Monoclinic Tl2BiAsTe4 from first principles

The starting structure is a calculated one, made by putting other elements into a structure from the Materials Project or the Crystallography Open Database and relaxing it with the learned potential PET-OMat.

We optimised the atoms and lattice with plane-wave PBEsol in our DFT code, keeping the symmetry. We then ran MGGAC (VASP) on the result. For comparison we relaxed it with the machine-learned potential PET-OMat-S and r2SCAN (our DFT code).

Computing times, on virtual CPUs of a shared AMD EPYC server
Method | k-points | One run
PBEsol (our DFT code) | 6×9×5 | 1.7 min on 1 CPU
r2SCAN (our DFT code) | 6×9×5 | 95 s on 1 CPU
MGGAC (VASP) | 6×9×5 | not given
HISS (our DFT code) | 6×9×5 | 64 s on 12 CPUs
PET-OMat-S | n/a | under 1 s on 1 CPU
One run is the wall time to compute the 8-atom cell from scratch, at fixed geometry with those k-points, plus any analysis of its bands, orbitals and charges, which differs between methods.

Spin-orbit coupling is left out of the properties listed below, though the crystal holds Bi, Te and Tl. MGGAC is a meta-GGA whose exchange comes from a model hole and depends on the kinetic energy density alone.

The crystal is monoclinic (P2/m). Its primitive cell in fractional coordinates:
a, b, c = 7.599, 4.362, 8.05 Å; α, β, γ = 90°, 108.14°, 90°
As 0.5 0 0.5
Te 0.2589 0 0.7219
Te 0.7411 0 0.2781
Te 0.2806 0.5 0.2897
Te 0.7194 0.5 0.7103
Tl 0 0 0
Tl 0.5 0.5 0
Bi 0 0.5 0.5

Tl has 6 Te at 3.25 to 3.41 Å; Bi has 6 Te at 3.10 to 3.11 Å.

At 0 K, PBEsol finds no imaginary vibration at the zone centre, though local-orbital LDA in the program CP2K finds a vibration that is very soft or unstable.

Property | PBEsol | PET-OMat-S | r2SCAN | MGGAC
Band gap (eV) | 0.00 | n/a | 0.31 | 0.18
Formation energy (eV/atom) | −0.174 | −0.204 | −0.222 | n/a
Volume per atom (Å³) | 31.69 | 34.03 | 33.46 | n/a
Bulk modulus (GPa) | 37 | 28 | 34 | n/a
Harmonic-mean electron mass (m_e) | n/a | n/a | 0.112 | n/a
Shear modulus (GPa) | 21 | 13 | 20 | n/a
Debye temperature from elasticity (K) | 172 | 135 | 167 | n/a

It has no band gap in PBEsol.